Relaxed structures: Y3Sc3RuBi2

In Y3Sc3RuBi2, one Bi atom in 6 was replaced by Cd or Pb. All runs used one cell of 27 atoms, in which the atoms and the lattice relaxed.

Y3Sc3RuBi2 (P31m), relaxed in r2SCAN:
{"group": "P31m", "cell": {"a": 7.971, "c": 4.198}, "sites": [["Bi", "2b", "1/3", "2/3", 0.5001], ["Ru", "1a", 0, 0, 0], ["Sc", "3c", 0, 0.2225, 0.4999], ["Y", "3c", 0, 0.6086, 0.0001]]}

Y3Sc3RuBi2 (started in P31m), relaxed in PBEsol:
{"group": "P-62m", "cell": {"a": 7.893, "c": 4.134}, "sites": [["Bi", "2d", "1/3", "2/3", 0.5], ["Ru", "1a", 0, 0, 0], ["Sc", "3g", 0, 0.2239, 0.5], ["Y", "3f", 0, 0.6086, 0]]}

Y3Sc3RuBi2 (P31m), relaxed in HSE06:
{"group": "P31m", "cell": {"a": 7.965, "c": 4.19}, "sites": [["Bi", "2b", "1/3", "2/3", 0.4999], ["Ru", "1a", 0, 0, 0], ["Sc", "3c", 0, 0.7785, 0.5001], ["Y", "3c", 0, 0.3907, 0]]}

Cd substituting for Bi in Y3Sc3RuBi2 (P31m), 1 in 6, relaxed in r2SCAN:
{"group": "R3", "cell": {"a": 13.732, "c": 12.659}, "sites": [["Bi", "3a", 0, 0, 0.5007], ["Bi", "3a", 0, 0, 0.8313], ["Bi", "9b", 0.0024, 0.6674, 0.5], ["Cd", "3a", 0, 0, 0.168], ["Ru", "9b", 0.0019, 0.3306, 0.9999], ["Sc", "9b", 0.1449, 0.4062, 0.4974], ["Sc", "9b", 0.1473, 0.4054, 0.1679], ["Sc", "9b", 0.1552, 0.414, 0.8349], ["Y", "9b", 0.0677, 0.8698, 0.0017], ["Y", "9b", 0.0684, 0.8689, 0.3339], ["Y", "9b", 0.0723, 0.8694, 0.6643]]}

Cd substituting for Bi in Y3Sc3RuBi2 (P31m), 1 in 6, relaxed in PBEsol:
{"group": "R3", "cell": {"a": 13.614, "c": 12.431}, "sites": [["Bi", "3a", 0, 0, 0.1662], ["Bi", "3a", 0, 0, 0.833], ["Bi", "9b", 0.0023, 0.6677, 0.8333], ["Cd", "3a", 0, 0, 0.5009], ["Ru", "9b", 0.0015, 0.3312, 0.3332], ["Sc", "9b", 0.1466, 0.4072, 0.8314], ["Sc", "9b", 0.1485, 0.4063, 0.5009], ["Sc", "9b", 0.1545, 0.4127, 0.1679], ["Y", "9b", 0.0689, 0.8694, 0.3353], ["Y", "9b", 0.0691, 0.8687, 0.6663], ["Y", "9b", 0.0721, 0.8697, 0.9984]]}

Cd substituting for Bi in Y3Sc3RuBi2 (P31m), 1 in 6, relaxed in HSE06:
{"group": "R3", "cell": {"a": 13.698, "c": 12.693}, "sites": [["Bi", "3a", 0, 0, 0.1622], ["Bi", "3a", 0, 0, 0.8355], ["Bi", "9b", 0.0022, 0.6667, 0.8333], ["Cd", "3a", 0, 0, 0.5021], ["Ru", "9b", 0.0031, 0.3295, 0.3331], ["Sc", "9b", 0.1434, 0.4052, 0.8299], ["Sc", "9b", 0.1464, 0.405, 0.5016], ["Sc", "9b", 0.1566, 0.4161, 0.1689], ["Y", "9b", 0.0668, 0.8704, 0.3342], ["Y", "9b", 0.0678, 0.8688, 0.6695], ["Y", "9b", 0.0733, 0.8692, 0.9964]]}

Pb substituting for Bi in Y3Sc3RuBi2 (P31m), 1 in 6, relaxed in r2SCAN:
{"group": "R3", "cell": {"a": 13.768, "c": 12.653}, "sites": [["Bi", "3a", 0, 0, 0.5011], ["Bi", "3a", 0, 0, 0.8317], ["Bi", "9b", 0.0004, 0.667, 0.5], ["Pb", "3a", 0, 0, 0.1673], ["Ru", "9b", 0.0006, 0.3318, 0], ["Sc", "9b", 0.1471, 0.4068, 0.4981], ["Sc", "9b", 0.1474, 0.4068, 0.1674], ["Sc", "9b", 0.1505, 0.4095, 0.8344], ["Y", "9b", 0.0701, 0.8697, 0.3334], ["Y", "9b", 0.0702, 0.8701, 0.0007], ["Y", "9b", 0.0723, 0.8692, 0.6659]]}

Pb substituting for Bi in Y3Sc3RuBi2 (P31m), 1 in 6, relaxed in PBEsol:
{"group": "R3", "cell": {"a": 13.634, "c": 12.46}, "sites": [["Bi", "3a", 0, 0, 0.5008], ["Bi", "3a", 0, 0, 0.832], ["Bi", "9b", 0.0004, 0.6669, 0.5], ["Pb", "3a", 0, 0, 0.1672], ["Ru", "9b", 0.0003, 0.3319, 0], ["Sc", "9b", 0.1481, 0.4074, 0.4983], ["Sc", "9b", 0.1486, 0.4073, 0.1673], ["Sc", "9b", 0.1511, 0.4097, 0.8343], ["Y", "9b", 0.0704, 0.8695, 0.3333], ["Y", "9b", 0.0704, 0.8699, 0.0006], ["Y", "9b", 0.0723, 0.8693, 0.6661]]}

Pb substituting for Bi in Y3Sc3RuBi2 (P31m), 1 in 6, relaxed in HSE06:
{"group": "R3", "cell": {"a": 13.755, "c": 12.638}, "sites": [["Bi", "3a", 0, 0, 0.1645], ["Bi", "3a", 0, 0, 0.8346], ["Bi", "9b", 0.0002, 0.6668, 0.8333], ["Pb", "3a", 0, 0, 0.5008], ["Ru", "9b", 0.0004, 0.3313, 0.3334], ["Sc", "9b", 0.1463, 0.4063, 0.8313], ["Sc", "9b", 0.1465, 0.4065, 0.5009], ["Sc", "9b", 0.1501, 0.4093, 0.1678], ["Y", "9b", 0.0702, 0.8698, 0.6673], ["Y", "9b", 0.0705, 0.8704, 0.3338], ["Y", "9b", 0.0729, 0.8694, 0.9989]]}
